Crystal record: Sc3BiO4S2 (Amm2)

Sc3BiO4S2 was derived from Bi2O2Se (I4/mmm) by replacing Se by S, then replacing 75% of the Bi by Sc in an ordered pattern.

Method
The geometry is from PBEsol (VASP, 520 eV cutoff) under symmetry constraints. Values from the machine-learned potential MACE-MPA-0 follow a separate relaxation.

Computing times, on virtual CPUs of a shared server
Method | k-points | One run
PBEsol (VASP) | 5×5×5 | 4.9 min on 1 CPU
MACE-MPA-0 | n/a | under 1 s on 1 CPU
One run is the wall time to compute the 10-atom cell from scratch, at fixed geometry with those k-points, plus any analysis of its bands, orbitals and charges, which differs between methods.

A machine-learned potential finds that this structure, once disturbed, distorts and gains at least 100 meV per atom. Spin-orbit coupling is left out of the properties listed below, though the crystal holds Bi. The formation energy's elemental references include the S8 molecule.

Properties
Band gap (eV): PBEsol gives 1.58
Formation energy (eV/atom): PBEsol gives −2.475, MACE-MPA-0 gives −2.490
Volume per atom (Å³): PBEsol gives 14.72, MACE-MPA-0 gives 15.08
Harmonic-mean electron mass (m_e): PBEsol gives 0.986
Harmonic-mean hole mass (m_e): PBEsol gives 1.27

In PBEsol the gap is indirect; the valence edge is mainly S p.

Stability
At 0 K, MACE-MPA-0 finds it unstable, with imaginary vibration at the zone centre (down to 97i cm⁻¹).

Structure
The crystal is orthorhombic (Amm2). Its primitive cell in fractional coordinates:
a, b, c = 5.111, 5.112, 6.186 Å; α, β, γ = 90°, 114.4°, 90°
O 0.002 0.246 0.5101
O 0.5081 0.754 0.5101
O 0.5081 0.246 0.5101
O 0.002 0.754 0.5101
S 0.9937 0 0.9875
S 0.4945 0.5 0.9891
Sc 0.8434 0.5 0.6868
Sc 0.3466 0 0.6932
Sc 0.6662 0 0.3325
Bi 0.1352 0.5 0.2705

Sc has 4 O at 2.04 to 2.08 and 4 S at 3.05 to 3.21 Å.